Relaxed structures: TaZn3

Films of TaZn3 with (0001) faces were cut to different thicknesses. Each has the bulk's composition, and bare surfaces. The in-plane lattice was held at the bulk's, and all atoms relaxed.

TaZn3 (P63/mmc), relaxed in r2SCAN+SOC:
{"group": "P6_3/mmc", "cell": {"a": 5.508, "c": 8.932}, "sites": [["Ta", "2a", 0, 0, 0], ["Ta", "2c", "1/3", "2/3", 0.25], ["Zn", "6g", 0, 0.5, 0], ["Zn", "6h", 0.1708, 0.3416, 0.75]]}

The (0001) surface of TaZn3 (P63/mmc), 6.7 Å film, relaxed in r2SCAN:
12
Lattice="5.5088 0 0 -2.7544 4.7708 0 0 0 17.4404" pbc="T T F"
Zn 1.407 0.812 6.413
Zn 4.102 0.812 6.413
Zn 2.754 3.146 6.413
Ta 0 3.181 6.574
Ta 0 0 8.72
Zn 2.754 0 8.72
Zn -1.377 2.385 8.72
Zn 1.377 2.385 8.72
Ta 2.754 1.59 10.866
Zn 0 1.625 11.027
Zn -1.348 3.959 11.027
Zn 1.348 3.959 11.027

The (0001) surface of TaZn3 (P63/mmc), 6.7 Å film, relaxed in PBEsol:
12
Lattice="5.4836 0 0 -2.7418 4.749 0 0 0 17.4404" pbc="T T F"
Zn 1.401 0.809 6.428
Zn 4.083 0.809 6.428
Zn 2.742 3.131 6.428
Ta 0 3.166 6.583
Ta 0 0 8.72
Zn 2.742 0 8.72
Zn -1.371 2.374 8.72
Zn 1.371 2.374 8.72
Ta 2.742 1.583 10.858
Zn 0 1.618 11.012
Zn -1.341 3.94 11.012
Zn 1.341 3.94 11.012

The (0001) surface of TaZn3 (P63/mmc), 6.7 Å film, relaxed in r2SCAN+SOC:
12
Lattice="5.5079 0 0 -2.754 4.77 0 0 0 17.4404" pbc="T T F"
Zn 1.409 0.813 6.405
Zn 4.099 0.813 6.405
Zn 2.754 3.143 6.405
Ta 0 3.18 6.575
Ta 0 0 8.72
Zn 2.754 0 8.72
Zn -1.377 2.385 8.72
Zn 1.377 2.385 8.72
Ta 2.754 1.59 10.866
Zn 0 1.627 11.036
Zn -1.345 3.957 11.036
Zn 1.345 3.957 11.036

The (0001) surface of TaZn3 (P63/mmc), 11.1 Å film, relaxed in r2SCAN+SOC:
20
Lattice="5.5079 0 0 -2.754 4.77 0 0 0 21.8809" pbc="T T F"
Zn 1.454 0.839 6.184
Zn 4.054 0.839 6.184
Zn 2.754 3.091 6.184
Ta 0 3.18 6.669
Ta 0 0 8.314
Zn 2.754 0.025 8.736
Zn 1.399 2.373 8.736
Zn 4.109 2.373 8.736
Zn 0 1.566 10.94
Ta 2.754 1.59 10.94
Zn -1.398 3.987 10.94
Zn 1.398 3.987 10.94
Zn 2.754 0.025 13.144
Zn 1.399 2.373 13.144
Zn 4.109 2.373 13.144
Ta 0 0 13.567
Ta 0 3.18 15.212
Zn 1.454 0.839 15.697
Zn 4.054 0.839 15.697
Zn 2.754 3.091 15.697

The (0001) surface of TaZn3 (P63/mmc), 15.5 Å film, relaxed in r2SCAN:
28
Lattice="5.5088 0 0 -2.7544 4.7708 0 0 0 26.3213" pbc="T T F"
Zn 1.462 0.844 6.115
Zn 4.047 0.844 6.115
Zn 2.754 3.082 6.115
Ta 0 3.181 6.629
Ta 0 0 8.208
Zn 2.754 0.029 8.719
Zn 1.402 2.371 8.719
Zn 4.107 2.371 8.719
Zn 0 1.588 10.864
Ta 2.754 1.59 10.95
Zn -1.379 3.977 10.864
Zn 1.379 3.977 10.864
Ta 0 0 13.161
Zn 2.754 0 13.161
Zn -1.377 2.385 13.161
Zn 1.377 2.385 13.161
Ta 0 3.181 15.371
Zn 1.375 0.794 15.457
Zn 4.134 0.794 15.457
Zn 2.754 3.183 15.457
Zn -1.352 2.4 17.602
Zn 1.352 2.4 17.602
Zn 0 4.742 17.602
Ta 0 0 18.114
Ta 2.754 1.59 19.692
Zn 0 1.688 20.206
Zn -1.292 3.927 20.206
Zn 1.292 3.927 20.206

The (0001) surface of TaZn3 (P63/mmc), 15.5 Å film, relaxed in PBEsol:
28
Lattice="5.4836 0 0 -2.7418 4.749 0 0 0 26.3213" pbc="T T F"
Zn 1.454 0.839 6.185
Zn 4.03 0.839 6.185
Zn 2.742 3.07 6.185
Ta 0 3.166 6.66
Ta 0 0 8.26
Zn 2.742 0.026 8.743
Zn 1.393 2.362 8.743
Zn 4.09 2.362 8.743
Zn 0 1.581 10.878
Zn -1.373 3.959 10.878
Zn 1.373 3.959 10.878
Ta 2.742 1.583 10.963
Ta 0 0 13.161
Zn 2.742 0 13.161
Zn -1.371 2.374 13.161
Zn 1.371 2.374 13.161
Zn 1.369 0.79 15.444
Zn 4.115 0.79 15.444
Ta 0 3.166 15.358
Zn 2.742 3.168 15.444
Zn -1.349 2.387 17.578
Zn 1.349 2.387 17.578
Zn 0 4.723 17.578
Ta 0 0 18.061
Ta 2.742 1.583 19.662
Zn 0 1.679 20.136
Zn -1.288 3.91 20.136
Zn 1.288 3.91 20.136

The (0001) surface of TaZn3 (P63/mmc), 15.5 Å film, relaxed in r2SCAN+SOC:
28
Lattice="5.5079 0 0 -2.754 4.77 0 0 0 26.3213" pbc="T T F"
Zn 1.461 0.844 6.121
Zn 4.047 0.844 6.121
Zn 2.754 3.083 6.121
Ta 0 3.18 6.626
Ta 0 0 8.22
Zn 2.754 0.028 8.719
Zn 1.401 2.371 8.719
Zn 4.107 2.371 8.719
Zn 0 1.587 10.864
Zn -1.38 3.977 10.864
Zn 1.38 3.977 10.864
Ta 2.754 1.59 10.951
Ta 0 0 13.161
Zn 2.754 0 13.161
Zn -1.377 2.385 13.161
Zn 1.377 2.385 13.161
Ta 0 3.18 15.371
Zn 1.374 0.793 15.458
Zn 4.134 0.793 15.458
Zn 2.754 3.183 15.458
Zn -1.353 2.399 17.602
Zn 1.353 2.399 17.602
Zn 0 4.742 17.602
Ta 0 0 18.102
Ta 2.754 1.59 19.695
Zn 0 1.687 20.2
Zn -1.293 3.926 20.2
Zn 1.293 3.926 20.2

The (0001) surface of TaZn3 (P63/mmc), 20.0 Å film, relaxed in r2SCAN:
36
Lattice="5.5088 0 0 -2.7544 4.7708 0 0 0 30.7618" pbc="T T F"
Zn 1.463 0.844 6.09
Zn 4.046 0.844 6.09
Zn 2.754 3.082 6.09
Ta 0 3.181 6.61
Ta 0 0 8.178
Zn 2.754 0.029 8.699
Zn 1.402 2.371 8.699
Zn 4.107 2.371 8.699
Zn 0 1.591 10.848
Zn -1.377 3.976 10.848
Zn 1.377 3.976 10.848
Ta 2.754 1.59 10.93
Ta 0 0 13.136
Zn -1.374 2.387 13.148
Zn 1.374 2.387 13.148
Zn 0 4.767 13.148
Zn 1.406 0.812 15.381
Zn 4.102 0.812 15.381
Zn 2.754 3.147 15.381
Ta 0 3.181 15.381
Ta 0 0 17.626
Zn -1.374 2.387 17.613
Zn 1.374 2.387 17.613
Zn 0 4.767 17.613
Ta 2.754 1.59 19.832
Zn 0 1.591 19.914
Zn -1.377 3.976 19.914
Zn 1.377 3.976 19.914
Zn 2.754 0.029 22.063
Zn 1.402 2.371 22.063
Zn 4.107 2.371 22.063
Ta 0 0 22.584
Ta 0 3.181 24.151
Zn 1.463 0.844 24.671
Zn 4.046 0.844 24.671
Zn 2.754 3.082 24.671

The (0001) surface of TaZn3 (P63/mmc), 20.0 Å film, relaxed in PBEsol:
36
Lattice="5.4836 0 0 -2.7418 4.749 0 0 0 30.7618" pbc="T T F"
Zn 1.453 0.839 6.175
Zn 4.03 0.839 6.175
Zn 2.742 3.071 6.175
Ta 0 3.166 6.653
Ta 0 0 8.249
Zn 2.742 0.025 8.736
Zn 1.393 2.362 8.736
Zn 4.091 2.362 8.736
Zn 0 1.583 10.873
Zn -1.371 3.957 10.873
Zn 1.371 3.957 10.873
Ta 2.742 1.583 10.956
Ta 0 0 13.143
Zn -1.368 2.376 13.16
Zn 1.368 2.376 13.16
Zn 0 4.745 13.16
Zn 1.398 0.807 15.381
Zn 4.085 0.807 15.381
Zn 2.742 3.134 15.381
Ta 0 3.166 15.381
Ta 0 0 17.619
Zn -1.368 2.376 17.602
Zn 1.368 2.376 17.602
Zn 0 4.745 17.602
Ta 2.742 1.583 19.806
Zn 0 1.583 19.889
Zn -1.371 3.957 19.889
Zn 1.371 3.957 19.889
Zn 2.742 0.025 22.025
Zn 1.393 2.362 22.025
Zn 4.091 2.362 22.025
Ta 0 0 22.513
Ta 0 3.166 24.109
Zn 1.453 0.839 24.587
Zn 4.03 0.839 24.587
Zn 2.742 3.071 24.587

The (0001) surface of TaZn3 (P63/mmc), 20.0 Å film, relaxed in r2SCAN+SOC:
36
Lattice="5.5079 0 0 -2.754 4.77 0 0 0 30.7618" pbc="T T F"
Zn 1.461 0.843 6.097
Zn 4.047 0.843 6.097
Zn 2.754 3.083 6.097
Ta 0 3.18 6.608
Ta 0 0 8.193
Zn 2.754 0.028 8.699
Zn 1.401 2.371 8.699
Zn 4.107 2.371 8.699
Zn 0 1.59 10.847
Zn -1.377 3.975 10.847
Zn 1.377 3.975 10.847
Ta 2.754 1.59 10.931
Ta 0 0 13.133
Zn -1.374 2.387 13.148
Zn 1.374 2.387 13.148
Zn 0 4.766 13.148
Zn 1.406 0.812 15.381
Zn 4.102 0.812 15.381
Zn 2.754 3.147 15.381
Ta 0 3.18 15.381
Ta 0 0 17.629
Zn -1.374 2.387 17.614
Zn 1.374 2.387 17.614
Zn 0 4.766 17.614
Ta 2.754 1.59 19.831
Zn 0 1.59 19.915
Zn -1.377 3.975 19.915
Zn 1.377 3.975 19.915
Zn 2.754 0.028 22.063
Zn 1.401 2.371 22.063
Zn 4.107 2.371 22.063
Ta 0 0 22.569
Ta 0 3.18 24.154
Zn 1.461 0.843 24.665
Zn 4.047 0.843 24.665
Zn 2.754 3.083 24.665
